Computed properties of PdCuIn2Bi (P3m1)

PdCuIn2Bi was modelled from PdNiIn2Bi (P3m1; itself made from Ni2In3 by substitution) by replacing Ni by Cu.

We optimised the atoms and lattice with plane-wave r2SCAN in VASP, keeping the symmetry. We then ran the hybrid HSE06 (VASP) on the result. For comparison we relaxed it with PBEsol (VASP) and the machine-learned potential MACE-MPA-0.

Computing times, on virtual CPUs of a shared Intel Xeon server
Method | k-points | One run
r2SCAN (VASP) | 9×9×6 | not given
r2SCAN (GPAW) | 9×9×6 | 5 min on 6 CPUs
PBEsol (VASP) | 9×9×6 | not given
mBEEF (VASP) | 9×9×6 | not given
MS2 (VASP) | 9×9×6 | not given
HSE06 (VASP) | 8×8×6 | not given
MACE-MPA-0 | n/a | under 1 s on 1 CPU
One run is the wall time to compute the 5-atom cell from scratch, at fixed geometry with those k-points, plus any analysis of its bands, orbitals and charges, which differs between methods. HSE06 (VASP) takes its exact exchange from every second k-point along each axis.

HSE06 tends to make a metal's bands too wide and its moments too large, so a GGA is often nearer to measurement. The density of states is a broadened average over interpolated bands, and can be 20% or more from the value at the Fermi level itself.

Trigonal, P3m1 (No. 156), with a = 4.514 Å, c = 6.116 Å
Cu 1a (0, 0, 0.159)
Pd 1b (1/3, 2/3, 0.836)
In 1a (0, 0, 0.669), 1c (2/3, 1/3, 0.988)
Bi 1b (1/3, 2/3, 0.349)

Method | Formation energy (eV/atom) | Volume per atom (Å³) | Bulk modulus (GPa) | Density of states within 0.4 eV of E_F (states/eV per atom)
r2SCAN | −0.116 | 21.58 | n/a | 0.38
HSE06 | n/a | n/a | n/a | 0.31
PBEsol | −0.114 | 21.03 | n/a | 0.39
MACE-MPA-0 | −0.125 | 22.04 | 64 | n/a

It has no band gap in r2SCAN. It has none in HSE06 either.

At 0 K, MACE-MPA-0 finds no imaginary vibration in a supercell of 40 atoms.